Relaxed structures: Hg2PBr

One point defect at a time was put into Hg2PBr: Br-on-P antisite; Br vacancy; Hg vacancy (3-fold site). The perfect cell has 28 atoms. Its lattice was held, and the atoms relaxed.

A neutral Br-on-P antisite in Hg2PBr (R3m), 28-atom cell, relaxed in PBE (VASP):
{"group": "R3", "cell": {"a": 11.63, "c": 22.8}, "sites": [["Br", "3a", 0, 0, 0.1812], ["Br", "3a", 0, 0, 0.7295], ["Br", "9b", 0.0349, 0.6086, 0.0814], ["Br", "9b", 0.1084, 0.4143, 0.7329], ["Hg", "3a", 0, 0, 0.3369], ["Hg", "3a", 0, 0, 0.8942], ["Hg", "9b", 0.0566, 0.5992, 0.6691], ["Hg", "9b", 0.068, 0.8255, 0.5508], ["Hg", "9b", 0.1184, 0.3969, 0.876], ["Hg", "9b", 0.1444, 0.4225, 0.3347], ["P", "9b", 0.0415, 0.8059, 0.8974], ["P", "9b", 0.1561, 0.4251, 0.2272]]}

A neutral Br vacancy in Hg2PBr (R3m), 28-atom cell, relaxed in PBE (VASP):
27
Lattice="2.1979 -6.3447 7.6 4.3957 5.0758 7.6 -6.5936 1.2689 7.6" pbc="T T T"
Hg -0.035 -0.016 0.636
Br -2.152 1.201 4.898
Br 2.228 1.23 4.859
Hg -2.156 1.275 8.147
Hg 2.216 1.257 8.23
Hg -0.01 -2.539 8.434
P -4.403 0.031 8.373
P 2.161 3.795 8.371
P 2.172 -3.819 8.477
P 0.011 -0.009 8.483
Hg 4.103 -0.42 10.749
Hg -3.955 0.055 10.777
Hg -2.233 3.856 10.832
Hg 1.933 4.185 10.773
Hg 2.322 -4 10.928
Hg -2.453 -3.836 10.946
Hg 0.047 0.281 10.925
Br -2.288 -1.267 12.492
Br 2.218 -1.197 12.504
Br 0.009 2.598 12.473
Hg -2.225 -1.322 15.736
Hg 2.157 -1.225 15.755
Hg -0.008 2.57 15.858
P -0.007 -2.54 15.95
P -2.179 1.249 15.965
P 2.186 1.289 16.097
Br -0.068 -0.026 20.062

A neutral Hg vacancy (3-fold site) in Hg2PBr (R3m), 28-atom cell, relaxed in PBE (VASP):
{"group": "R3", "cell": {"a": 11.63, "c": 22.8}, "sites": [["Br", "3a", 0, 0, 0.8745], ["Br", "9b", 0.0741, 0.8358, 0.5494], ["Br", "9b", 0.1505, 0.4223, 0.882], ["Hg", "3a", 0, 0, 0.4845], ["Hg", "9b", 0.0432, 0.7994, 0.6911], ["Hg", "9b", 0.1477, 0.4223, 0.0345], ["Hg", "9b", 0.1578, 0.4234, 0.4775], ["Hg", "9b", 0.1637, 0.6876, 0.7957], ["P", "3a", 0, 0, 0.3769], ["P", "9b", 0.0447, 0.8234, 0.0284], ["P", "9b", 0.1409, 0.4283, 0.3704]]}
